Relaxed structures: CoNi2Pd3

In CoNi2Pd3, every Ni atom was replaced by Ru, Ir or Pt. Each began in the structure of CoNi2Pd3, and the atoms and the lattice relaxed within its symmetry.

CoNi2Pd3 (R32), spin-polarized, relaxed in PBEsol:
{"group": "R32", "cell": {"a": 4.6, "c": 12.542}, "sites": [["Co", "3b", 0, 0, 0.5], ["Ni", "6c", 0, 0, 0.1664], ["Pd", "9d", 0, 0.6671, 0]]}

CoNi2Pd3 (R32), spin-polarized, relaxed in HSE06:
{"group": "R32", "cell": {"a": 4.776, "c": 12.627}, "sites": [["Co", "3b", 0, 0, 0.5], ["Ni", "6c", 0, 0, 0.165], ["Pd", "9d", 0, 0.6638, 0]]}

CoRu2Pd3 (R32), spin-polarized, relaxed in HSE06 (doubtful):
{"group": "R32", "cell": {"a": 4.74, "c": 13.416}, "sites": [["Co", "3b", 0, 0, 0.5], ["Pd", "9d", 0, 0.6659, 0], ["Ru", "6c", 0, 0, 0.1672]]}

CoIr2Pd3 (R32), held on the lattice of CoNi2Pd3, spin-polarized, relaxed in PBEsol:
{"group": "R32", "cell": {"a": 4.6, "c": 12.542}, "sites": [["Co", "3b", 0, 0, 0.5], ["Ir", "6c", 0, 0, 0.1663], ["Pd", "9d", 0, 0.6628, 0]]}

CoIr2Pd3 (R32), held on the lattice of CoNi2Pd3, spin-polarized, relaxed in HSE06 (doubtful):
{"group": "R32", "cell": {"a": 4.777, "c": 12.627}, "sites": [["Co", "3b", 0, 0, 0.5], ["Ir", "6c", 0, 0, 0.1673], ["Pd", "9d", 0, 0.6646, 0]]}
